Relaxed structures: Cd4Hg2Se5Te

One point defect at a time was put into Cd4Hg2Se5Te: Te-on-Se antisite (site 5 of 5); Cd vacancy (site 4 of 4). The perfect cell has 36 atoms. Its lattice was held, and the atoms relaxed.

A neutral Te-on-Se antisite (site 5 of 5) in Cd4Hg2Se5Te (Cm), 36-atom cell, relaxed in r2SCAN:
36
Lattice="8.127 6.6047 -0.015 -8.127 6.6047 0.015 -2.7851 0 10.0845" pbc="T T T"
Cd 4.331 4.403 0.443
Cd -3.806 6.614 0.475
Cd 4.321 8.797 0.46
Hg 0.733 2.191 1.04
Hg 0.733 6.615 1.04
Hg 0.678 11.008 1.057
Se 2.052 4.403 1.798
Se -6.089 6.602 1.81
Se 2.038 8.808 1.795
Te -1.737 2.203 2.359
Te -1.737 6.604 2.359
Te -1.776 11.008 2.4
Hg 6.036 6.634 4.046
Hg -1.965 4.403 4.064
Hg -2.091 8.777 4.061
Cd 2.378 4.403 4.445
Cd 2.261 8.698 4.442
Cd -5.866 6.713 4.457
Se 3.663 6.585 5.248
Te -4.474 4.403 5.259
Se -4.464 8.826 5.263
Se 0.068 4.403 5.79
Se -8.162 6.621 5.806
Se -0.035 8.789 5.791
Cd -0.189 11.008 7.246
Cd -0.196 2.214 7.262
Cd -0.196 6.592 7.262
Cd 4.16 6.6 7.876
Cd -3.967 8.811 7.891
Cd -3.967 4.403 8.024
Se -2.564 2.191 8.499
Se -2.564 6.615 8.499
Se -2.567 11.008 8.489
Se -6.397 4.403 9.104
Se 1.768 6.606 9.057
Se -6.359 8.805 9.072

A neutral Te-on-Se antisite (site 5 of 5) in Cd4Hg2Se5Te (Cm), 36-atom cell, relaxed in PBEsol:
36
Lattice="8.0591 6.5415 -0.014 -8.0591 6.5415 0.014 -2.7608 0 10.0035" pbc="T T T"
Cd 4.291 4.361 0.443
Cd -3.778 6.552 0.476
Cd 4.282 8.711 0.462
Hg 0.727 2.177 1.024
Hg 0.727 6.545 1.024
Hg 0.684 10.902 1.038
Se 2.03 4.361 1.787
Se -6.046 6.542 1.794
Se 2.014 8.721 1.78
Te -1.723 2.177 2.34
Te -1.723 6.545 2.34
Te -1.757 10.902 2.373
Hg -1.944 4.361 4.035
Hg 5.992 6.562 4.029
Hg -2.067 8.702 4.043
Cd 2.361 4.361 4.408
Cd -5.812 6.649 4.414
Cd 2.247 8.614 4.4
Te -4.436 4.361 5.215
Se 3.637 6.523 5.206
Se -4.422 8.74 5.22
Se 0.069 4.361 5.74
Se -0.029 8.705 5.742
Se -8.088 6.558 5.756
Cd -0.198 2.193 7.208
Cd -0.198 6.529 7.208
Cd -0.186 10.902 7.192
Cd 4.122 6.536 7.813
Cd -3.937 8.728 7.827
Cd -3.938 4.361 7.955
Se -2.546 2.17 8.429
Se -2.546 6.552 8.429
Se -2.545 10.902 8.419
Se -6.343 4.361 9.036
Se 1.751 6.543 8.986
Se -6.308 8.721 9

A neutral Cd vacancy (site 4 of 4) in Cd4Hg2Se5Te (Cm), 36-atom cell, relaxed in r2SCAN:
35
Lattice="8.127 6.6047 -0.015 -8.127 6.6047 0.015 -2.7851 0 10.0845" pbc="T T T"
Cd 4.29 4.402 0.442
Cd -3.892 6.605 0.44
Cd 4.29 8.807 0.442
Hg 0.781 2.071 1.052
Hg 0.657 6.605 1.062
Hg 0.781 11.139 1.052
Se 2.003 4.39 1.799
Se 2.003 8.82 1.799
Se -6.031 6.605 1.966
Te -1.756 2.176 2.387
Te -1.797 6.605 2.418
Te -1.756 11.033 2.387
Hg -2.156 4.342 4.197
Hg -2.156 8.868 4.197
Hg 6.15 6.605 4.294
Cd 2.405 4.322 4.473
Cd 2.405 8.887 4.473
Se -4.523 4.516 5.214
Se 3.658 6.605 5.207
Se -4.523 8.693 5.214
Se -7.932 6.605 5.716
Se 0.023 4.386 5.77
Se 0.023 8.824 5.77
Cd -0.213 2.112 7.213
Cd -0.217 6.605 7.24
Cd -0.213 11.097 7.213
Cd -3.974 4.393 7.792
Cd 4.166 6.605 7.845
Cd -3.974 8.816 7.792
Se -2.576 2.202 8.495
Se -2.588 6.605 8.489
Se -2.576 11.008 8.495
Se 1.758 6.605 9.045
Se -6.359 4.4 9.058
Se -6.359 8.809 9.058

A neutral Cd vacancy (site 4 of 4) in Cd4Hg2Se5Te (Cm), 36-atom cell, relaxed in PBEsol:
35
Lattice="8.0591 6.5415 -0.014 -8.0591 6.5415 0.014 -2.7608 0 10.0035" pbc="T T T"
Cd 4.253 4.358 0.441
Cd -3.872 6.541 0.442
Cd 4.253 8.725 0.441
Hg 0.77 2.059 1.049
Hg 0.77 11.024 1.049
Hg 0.654 6.541 1.057
Se 1.987 4.348 1.796
Se 1.987 8.735 1.796
Se -5.986 6.541 1.972
Te -1.743 2.163 2.365
Te -1.79 6.541 2.39
Te -1.743 10.92 2.365
Hg -2.139 4.311 4.159
Hg 6.112 6.541 4.23
Hg -2.139 8.772 4.159
Cd 2.396 4.279 4.452
Cd 2.396 8.804 4.452
Se -4.499 4.504 5.165
Se 3.645 6.541 5.169
Se -4.499 8.579 5.165
Se -7.839 6.541 5.649
Se 0.021 4.342 5.72
Se 0.021 8.741 5.72
Cd -0.213 2.083 7.151
Cd -0.217 6.541 7.184
Cd -0.213 11 7.151
Cd -3.942 4.349 7.722
Cd -3.942 8.734 7.722
Cd 4.134 6.541 7.786
Se -2.55 2.182 8.432
Se -2.567 6.541 8.426
Se -2.55 10.901 8.432
Se -6.306 4.36 8.982
Se 1.744 6.541 8.973
Se -6.306 8.723 8.982
